Relaxed structures: Si6C4SnGe

Biaxial strain was applied to Si6C4SnGe in the (001) plane. Positive strain is tensile. Indices refer to the conventional cell of the ordered crystal (P1). The atoms and the rest of the lattice relaxed, so that the only stress is the imposed one.

Si6C4SnGe (P1), -0.5% biaxial strain in the (001) plane, relaxed in r2SCAN:
12
Lattice="0.0013 -3.1783 0.0033 -5.6308 0.0003 0.0092 -0.0467 -1.6 -9.1204" pbc="T T T"
Si -2.598 -3.187 -8.65
C -0.774 -3.187 -8.126
Si -0.443 -1.597 -7.06
Sn -3.605 -1.597 -6.947
C -0.699 -1.594 -5.083
Si -2.642 -1.594 -4.634
Si -5.492 -3.183 -4.286
C -3.508 -3.183 -3.927
Si -3.101 -3.182 -2.06
Ge -0.761 -3.182 -2.101
C -3.583 -1.592 -1.101
Si -5.444 -1.591 -0.675

Si6C4SnGe (P1), -0.5% biaxial strain in the (001) plane, relaxed in PBEsol (doubtful: it relaxed to a cell whose proportions differ from the given one's by over 8%):
12
Lattice="0.0013 -3.1363 0.0029 -5.6233 0.0003 0.0048 -0.0538 -1.58 -9.133" pbc="T T T"
Si -2.584 -3.147 -8.695
C -0.776 -3.147 -8.111
Sn -3.6 -1.577 -6.954
Si -0.457 -1.577 -7.047
C -0.702 -1.573 -5.092
Si -2.625 -1.572 -4.628
Si -5.471 -3.141 -4.321
C -3.516 -3.141 -3.949
Si -3.121 -3.14 -2.085
Ge -0.779 -3.14 -2.125
C -3.594 -1.571 -1.116
Si -5.423 -1.57 -0.631

Si6C4SnGe (P1), +0.5% biaxial strain in the (001) plane, relaxed in r2SCAN:
12
Lattice="0.0013 -3.2102 0.0015 -5.6874 0.0003 0.0063 -0.0521 -1.6214 -9.0591" pbc="T T T"
Si -2.623 -3.225 -8.583
C -0.789 -3.224 -8.062
Si -0.439 -1.618 -7.015
Sn -3.651 -1.619 -6.92
C -0.712 -1.613 -5.053
Si -2.676 -1.611 -4.614
Si -5.554 -3.217 -4.263
C -3.546 -3.217 -3.908
Ge -0.775 -3.214 -2.075
Si -3.132 -3.214 -2.045
C -3.618 -1.608 -1.095
Si -5.494 -1.607 -0.676

Si6C4SnGe (P1), +0.5% biaxial strain in the (001) plane, relaxed in PBEsol (doubtful: it relaxed to a cell whose proportions differ from the given one's by over 8%):
12
Lattice="0.0014 -3.1678 0.0014 -5.6799 0.0003 0.0016 -0.0595 -1.6002 -9.071" pbc="T T T"
Si -2.607 -3.183 -8.634
C -0.79 -3.182 -8.053
Si -0.457 -1.597 -7.003
Sn -3.648 -1.597 -6.921
C -0.714 -1.591 -5.057
Si -2.656 -1.59 -4.604
Si -5.532 -3.175 -4.294
C -3.553 -3.174 -3.928
Si -3.151 -3.172 -2.066
Ge -0.793 -3.172 -2.096
C -3.631 -1.588 -1.109
Si -5.476 -1.586 -0.643

Si6C4SnGe (P1), +1% biaxial strain in the (001) plane, relaxed in r2SCAN:
12
Lattice="0.0013 -3.2262 0.003 -5.7157 0.0003 0.0066 -0.0519 -1.6253 -9.0305" pbc="T T T"
Si -2.634 -3.237 -8.549
C -0.795 -3.236 -8.033
Si -0.436 -1.622 -6.994
Sn -3.673 -1.623 -6.905
C -0.717 -1.619 -5.039
Si -2.691 -1.618 -4.602
Si -5.583 -3.231 -4.25
C -3.563 -3.232 -3.896
Ge -0.78 -3.23 -2.062
Si -3.146 -3.23 -2.034
C -3.635 -1.616 -1.09
Si -5.518 -1.615 -0.674

Si6C4SnGe (P1), +1% biaxial strain in the (001) plane, relaxed in PBEsol (doubtful: it relaxed to a cell whose proportions differ from the given one's by over 8%):
12
Lattice="0.0014 -3.1836 0.0013 -5.7081 0.0003 0.0012 -0.0603 -1.6087 -9.0418" pbc="T T T"
Si -2.617 -3.199 -8.601
C -0.796 -3.198 -8.027
Si -0.456 -1.605 -6.984
Sn -3.672 -1.606 -6.904
C -0.719 -1.599 -5.041
Si -2.671 -1.598 -4.592
Si -5.561 -3.191 -4.279
C -3.57 -3.191 -3.916
Si -3.164 -3.188 -2.056
Ge -0.797 -3.188 -2.082
C -3.648 -1.595 -1.104
Si -5.503 -1.594 -0.649

Si6C4SnGe (P1), +1% biaxial strain in the (001) plane, other dimensions held, relaxed in r2SCAN:
12
Lattice="0.0013 -3.2262 0.0017 -5.7157 0.0003 0.0069 -0.0516 -1.6291 -9.0878" pbc="T T T"
Si -2.636 -3.241 -8.604
C -0.793 -3.24 -8.09
Si -0.437 -1.626 -7.041
Sn -3.67 -1.627 -6.944
C -0.716 -1.62 -5.071
Si -2.692 -1.619 -4.631
Si -5.585 -3.233 -4.276
C -3.561 -3.233 -3.917
Ge -0.777 -3.23 -2.079
Si -3.146 -3.23 -2.048
C -3.633 -1.616 -1.095
Si -5.52 -1.615 -0.68

Si6C4SnGe (P1), +1% biaxial strain in the (001) plane, other dimensions held, relaxed in PBEsol (doubtful: it relaxed to a cell whose proportions differ from the given one's by over 8%):
12
Lattice="0.0013 -3.1836 0.0021 -5.7082 0.0003 0.0025 -0.0584 -1.6064 -9.0993" pbc="T T T"
Si -2.619 -3.196 -8.654
C -0.793 -3.196 -8.082
Si -0.456 -1.603 -7.03
Sn -3.667 -1.603 -6.942
C -0.718 -1.599 -5.075
Si -2.673 -1.597 -4.62
Si -5.563 -3.19 -4.305
C -3.568 -3.19 -3.935
Si -3.164 -3.187 -2.068
Ge -0.794 -3.188 -2.099
C -3.646 -1.595 -1.108
Si -5.504 -1.594 -0.651
